Cubic CaAuAs from first principles

This crystal was built from CaAuBi (F-43m) by replacing Bi by As.

The geometry is from PBEsol (VASP, 450 eV cutoff) under symmetry constraints. Values from the machine-learned potential PET-OMAD-S follow a separate relaxation.

Computing times, on virtual CPUs of a shared Intel Xeon server
Method | k-points | One run
PBEsol (VASP) | 9×9×9 | 13 s on 1 CPU
HSE06 (VASP) | 5×5×5 | 3 min on 2 CPUs
PET-OMAD-S | n/a | under 1 s on 1 CPU
One run is the wall time to compute the 3-atom cell from scratch, at fixed geometry with those k-points, plus any analysis of its bands, orbitals and charges, which differs between methods.

The thermal expansion is from quasi-harmonic theory to first order, for the perfect crystal. Against 85 measured crystals, PBEsol's mean coefficient was typically 8% off in insulators and 12% in metals, mostly too low, and one time in ten a quarter off or more. The phonons were computed in supercells, with k-meshes of their own and a smearing of 0.3 eV. The learned potential's expansion is only a rough guide: typically 10% off PBEsol's, and at times a third or more. A metal's electrons add a small part, which the learned potential leaves out. The heat capacity is that of harmonic phonons and any free electrons at the static lattice, with the work of expansion. Against 97 measured crystals, PBEsol's heat capacity was typically 1.5% off, and one time in ten 5% or more.

The crystal is cubic (F-43m). Its primitive cell in extended XYZ format, in Å:
3
Lattice="0 3.2438 3.2438 3.2438 0 3.2438 3.2438 3.2438 0" pbc="T T T"
Ca 0 0 0
Au 1.622 1.622 1.622
As 3.244 3.244 3.244

Property | Method and value
Formation energy (eV/atom) | PBEsol gives −0.724, PET-OMAD-S gives −0.713
Volume per atom (Å³) | PBEsol gives 22.75, PET-OMAD-S gives 22.72
Mean linear thermal expansion coefficient at 300 K (10⁻⁶/K) | PBEsol gives 19.4, PET-OMAD-S gives 24.5
Heat capacity at constant pressure at 300 K (J/(K·mol of atoms)) | PBEsol gives 25.0, PET-OMAD-S gives 25.5

It has no band gap in PBEsol.

A sample of this composition has been made, with a cell that fits P63/mmc (Malick et al., 2022).

At 0 K, PBEsol finds no imaginary vibration at the zone centre.